Relaxed structures: YNbO4

In YNbO4, every Y atom was replaced by Sc or La. Each began in the structure of YNbO4, and the atoms and the lattice relaxed within its symmetry.

YNbO4 (Cmmm), unstable to distortion according to a learned potential, relaxed in r2SCAN (VASP):
{"group": "Cmmm", "cell": {"a": 6.909, "b": 7.121, "c": 3.233}, "sites": [["Nb", "2c", 0, 0.5, 0.5], ["O", "4h", 0.2194, 0, 0.5], ["O", "4i", 0, 0.3221, 0], ["Y", "2a", 0, 0, 0]]}

ScNbO4 (Cmmm), unstable to distortion according to a learned potential, relaxed in r2SCAN (VASP):
{"group": "Cmmm", "cell": {"a": 6.665, "b": 6.855, "c": 3.129}, "sites": [["Nb", "2c", 0, 0.5, 0.5], ["O", "4h", 0.2071, 0, 0.5], ["O", "4i", 0, 0.3135, 0], ["Sc", "2a", 0, 0, 0]]}

LaNbO4 (Cmmm), unstable to distortion according to a learned potential, relaxed in r2SCAN (VASP):
{"group": "Cmmm", "cell": {"a": 7.237, "b": 7.424, "c": 3.295}, "sites": [["La", "2a", 0, 0, 0], ["Nb", "2c", 0, 0.5, 0.5], ["O", "4h", 0.2332, 0, 0.5], ["O", "4i", 0, 0.3296, 0]]}

ScNbO4 (Cmmm), held on the lattice of YNbO4, relaxed in r2SCAN (VASP):
{"group": "Cmmm", "cell": {"a": 6.909, "b": 7.121, "c": 3.233}, "sites": [["Nb", "2c", 0, 0.5, 0.5], ["O", "4h", 0.2087, 0, 0.5], ["O", "4i", 0, 0.3197, 0], ["Sc", "2a", 0, 0, 0]]}

ScNbO4 (Cmmm), held on the lattice of YNbO4, relaxed in PBEsol (VASP):
{"group": "Cmmm", "cell": {"a": 6.889, "b": 7.086, "c": 3.214}, "sites": [["Nb", "2c", 0, 0.5, 0.5], ["O", "4h", 0.2081, 0, 0.5], ["O", "4i", 0, 0.3193, 0], ["Sc", "2a", 0, 0, 0]]}
